KCuIrCl6 (P312)

The starting structure is a calculated one from the Alexandria database (agm005098150).

How was it computed?
Structure relaxed by r2SCAN in the program VASP. Also run on that structure: AM05 (VASP). Relaxed separately: PBEsol (Quantum ESPRESSO) and the machine-learned potential MACE-MPA-0.

Computing times, on virtual CPUs of a shared Intel Xeon server
Method | k-points | One run
r2SCAN (VASP) | 6×6×4 | not given
r2SCAN (GPAW) | 6×6×4 | 4.4 min on 8 CPUs
PBEsol (Quantum ESPRESSO) | 6×6×4 | not given
AM05 (VASP) | 6×6×4 | not given
r2SCAN-L (VASP) | 6×6×4 | not given
HSE03 (VASP) | 3×3×3 | not given
HSE06 (VASP) | 3×3×3 | not given
MACE-MPA-0 | n/a | under 1 s on 1 CPU
PBEsol+DMFT (w2dynamics) | 6×6×6 | not given
One run is the wall time to compute the 9-atom cell from scratch, at fixed geometry with those k-points, plus any analysis of its bands, orbitals and charges, which differs between methods. DMFT's k-points and times are for primitive cells, which can have fewer atoms, and one run covers its bands and all the iterations of its loop.

r2SCAN tends to overstate a metal's moments. r2SCAN often misses the gap of magnetic compounds like this one. The density of states is a broadened average over interpolated bands, and can be 20% or more from the value at the Fermi level itself. The spins were started parallel, and another order may lie lower. A review of the runs doubts the spin moment per atom from AM05 (VASP), as the smearing may have much effect on the result.

Where are the atoms?
The crystal is trigonal (P312). Its primitive cell in POSCAR format:
KCuIrCl6
1.0
0 5.3946 3.1146
0 -5.3946 3.1146
6.982 0 0
Cl K Cu Ir
6 1 1 1
Direct
0.3678 0.0122 0.3094
0.9878 0.3556 0.3094
0.6444 0.6322 0.3094
0.9878 0.6322 0.6906
0.6444 0.0122 0.6906
0.3678 0.3556 0.6906
0 0 0
0.3333 0.6667 0.5
0.6667 0.3333 0.5

What does the calculation predict?
Property | Method and value
Formation energy (eV/atom) | r2SCAN gives −1.028, PBEsol gives −0.882, MACE-MPA-0 gives −0.954
Spin moment per atom (μB) | r2SCAN gives 0.11, PBEsol gives 0.11, AM05 gives 0.12
Volume per atom (Å³) | r2SCAN gives 26.07, PBEsol gives 25.48, MACE-MPA-0 gives 27.27
Bulk modulus (GPa) | MACE-MPA-0 gives 15
Density of states at E_F (states/eV per atom) | r2SCAN gives 0.61, PBEsol gives 0.67, AM05 gives 0.69

It has no band gap in r2SCAN. Dynamical mean-field theory (PBEsol+DMFT in w2dynamics; U = 9.4 eV and J = 0.98 eV on Cu d; a static U of 4 eV on Cl p) describes the paramagnet at 600 K. Such results depend on U and J, and some true Mott insulators stay metals. The paramagnet is a Fermi liquid. It has a mass enhancement of 1.0 and no large unscreened d moment.

What is known of its stability?
At 0 K, MACE-MPA-0 finds a vibration that is very soft or unstable.